Relaxed structures: GaAlP2

Biaxial strain was applied to GaAlP2 in the (0001) plane. Positive strain is tensile. The atoms and the rest of the lattice relaxed, so that the only stress is the imposed one.

GaAlP2 (P3m1), relaxed in rev-vdW-DF2 (VASP):
{"group": "P3m1", "cell": {"a": 3.866, "c": 6.371}, "sites": [["Al", "1b", "1/3", "2/3", 0.9996], ["Ga", "1c", "2/3", "1/3", 0.5013], ["P", "1b", "1/3", "2/3", 0.374], ["P", "1c", "2/3", "1/3", 0.8751]]}

GaAlP2 (P3m1), relaxed in PBEsol+D3 (SIESTA):
{"group": "P3m1", "cell": {"a": 3.844, "c": 6.344}, "sites": [["Al", "1b", "1/3", "2/3", 0.9999], ["Ga", "1c", "2/3", "1/3", 0.5015], ["P", "1b", "1/3", "2/3", 0.3739], ["P", "1c", "2/3", "1/3", 0.8747]]}

GaAlP2 (P3m1), -2% biaxial strain in the (0001) plane, relaxed in rev-vdW-DF2 (VASP):
{"group": "P3m1", "cell": {"a": 3.789, "c": 6.426}, "sites": [["Al", "1b", "1/3", "2/3", 0.0019], ["Ga", "1c", "2/3", "1/3", 0.5033], ["P", "1b", "1/3", "2/3", 0.3722], ["P", "1c", "2/3", "1/3", 0.8725]]}

GaAlP2 (P3m1), -2% biaxial strain in the (0001) plane, relaxed in r2SCAN (GPAW):
{"group": "P3m1", "cell": {"a": 3.788, "c": 6.421}, "sites": [["Al", "1b", "1/3", "2/3", 0.0016], ["Ga", "1c", "2/3", "1/3", 0.5034], ["P", "1b", "1/3", "2/3", 0.3717], ["P", "1c", "2/3", "1/3", 0.8733]]}

GaAlP2 (P3m1), -2% biaxial strain in the (0001) plane, relaxed in PBEsol+D3 (SIESTA):
{"group": "P3m1", "cell": {"a": 3.767, "c": 6.403}, "sites": [["Al", "1b", "1/3", "2/3", 0.0024], ["Ga", "1c", "2/3", "1/3", 0.5037], ["P", "1b", "1/3", "2/3", 0.372], ["P", "1c", "2/3", "1/3", 0.8719]]}

GaAlP2 (P3m1), -1% biaxial strain in the (0001) plane, relaxed in rev-vdW-DF2 (VASP):
{"group": "P3m1", "cell": {"a": 3.827, "c": 6.398}, "sites": [["Al", "1b", "1/3", "2/3", 0.0007], ["Ga", "1c", "2/3", "1/3", 0.5023], ["P", "1b", "1/3", "2/3", 0.3731], ["P", "1c", "2/3", "1/3", 0.8739]]}

GaAlP2 (P3m1), -1% biaxial strain in the (0001) plane, relaxed in r2SCAN (GPAW):
{"group": "P3m1", "cell": {"a": 3.827, "c": 6.391}, "sites": [["Al", "1b", "1/3", "2/3", 0.0005], ["Ga", "1c", "2/3", "1/3", 0.5023], ["P", "1b", "1/3", "2/3", 0.3726], ["P", "1c", "2/3", "1/3", 0.8746]]}

GaAlP2 (P3m1), -1% biaxial strain in the (0001) plane, relaxed in PBEsol+D3 (SIESTA):
{"group": "P3m1", "cell": {"a": 3.805, "c": 6.373}, "sites": [["Al", "1b", "1/3", "2/3", 0.0011], ["Ga", "1c", "2/3", "1/3", 0.5026], ["P", "1b", "1/3", "2/3", 0.373], ["P", "1c", "2/3", "1/3", 0.8733]]}

GaAlP2 (P3m1), +1% biaxial strain in the (0001) plane, relaxed in rev-vdW-DF2 (VASP):
{"group": "P3m1", "cell": {"a": 3.905, "c": 6.345}, "sites": [["Al", "1b", "1/3", "2/3", 0.9985], ["Ga", "1c", "2/3", "1/3", 0.5004], ["P", "1b", "1/3", "2/3", 0.3747], ["P", "1c", "2/3", "1/3", 0.8764]]}

GaAlP2 (P3m1), +1% biaxial strain in the (0001) plane, relaxed in r2SCAN (GPAW):
{"group": "P3m1", "cell": {"a": 3.904, "c": 6.337}, "sites": [["Al", "1b", "1/3", "2/3", 0.9983], ["Ga", "1c", "2/3", "1/3", 0.5004], ["P", "1b", "1/3", "2/3", 0.3744], ["P", "1c", "2/3", "1/3", 0.8769]]}

GaAlP2 (P3m1), +1% biaxial strain in the (0001) plane, relaxed in PBEsol+D3 (SIESTA):
{"group": "P3m1", "cell": {"a": 3.882, "c": 6.317}, "sites": [["Al", "1b", "1/3", "2/3", 0.9986], ["Ga", "1c", "2/3", "1/3", 0.5006], ["P", "1b", "1/3", "2/3", 0.3748], ["P", "1c", "2/3", "1/3", 0.876]]}

GaAlP2 (P3m1), +2% biaxial strain in the (0001) plane, relaxed in rev-vdW-DF2 (VASP):
{"group": "P3m1", "cell": {"a": 3.943, "c": 6.321}, "sites": [["Al", "1b", "1/3", "2/3", 0.9974], ["Ga", "1c", "2/3", "1/3", 0.4996], ["P", "1b", "1/3", "2/3", 0.3754], ["P", "1c", "2/3", "1/3", 0.8775]]}

GaAlP2 (P3m1), +2% biaxial strain in the (0001) plane, relaxed in r2SCAN (GPAW):
{"group": "P3m1", "cell": {"a": 3.943, "c": 6.311}, "sites": [["Al", "1b", "1/3", "2/3", 0.9973], ["Ga", "1c", "2/3", "1/3", 0.4995], ["P", "1b", "1/3", "2/3", 0.3751], ["P", "1c", "2/3", "1/3", 0.878]]}

GaAlP2 (P3m1), +2% biaxial strain in the (0001) plane, relaxed in PBEsol+D3 (SIESTA):
{"group": "P3m1", "cell": {"a": 3.92, "c": 6.291}, "sites": [["Al", "1b", "1/3", "2/3", 0.9975], ["Ga", "1c", "2/3", "1/3", 0.4997], ["P", "1b", "1/3", "2/3", 0.3756], ["P", "1c", "2/3", "1/3", 0.8773]]}

GaAlP2 (P3m1), +2% biaxial strain in the (0001) plane, other dimensions held, relaxed in rev-vdW-DF2 (VASP):
{"group": "P3m1", "cell": {"a": 3.943, "c": 6.371}, "sites": [["Al", "1b", "1/3", "2/3", 0.9981], ["Ga", "1c", "2/3", "1/3", 0.5001], ["P", "1b", "1/3", "2/3", 0.3749], ["P", "1c", "2/3", "1/3", 0.8769]]}

GaAlP2 (P3m1), +2% biaxial strain in the (0001) plane, other dimensions held, relaxed in r2SCAN (GPAW):
{"group": "P3m1", "cell": {"a": 3.943, "c": 6.363}, "sites": [["Al", "1b", "1/3", "2/3", 0.998], ["Ga", "1c", "2/3", "1/3", 0.5], ["P", "1b", "1/3", "2/3", 0.3747], ["P", "1c", "2/3", "1/3", 0.8773]]}

GaAlP2 (P3m1), +2% biaxial strain in the (0001) plane, other dimensions held, relaxed in PBEsol+D3 (SIESTA):
{"group": "P3m1", "cell": {"a": 3.92, "c": 6.344}, "sites": [["Al", "1b", "1/3", "2/3", 0.9982], ["Ga", "1c", "2/3", "1/3", 0.5002], ["P", "1b", "1/3", "2/3", 0.375], ["P", "1c", "2/3", "1/3", 0.8766]]}
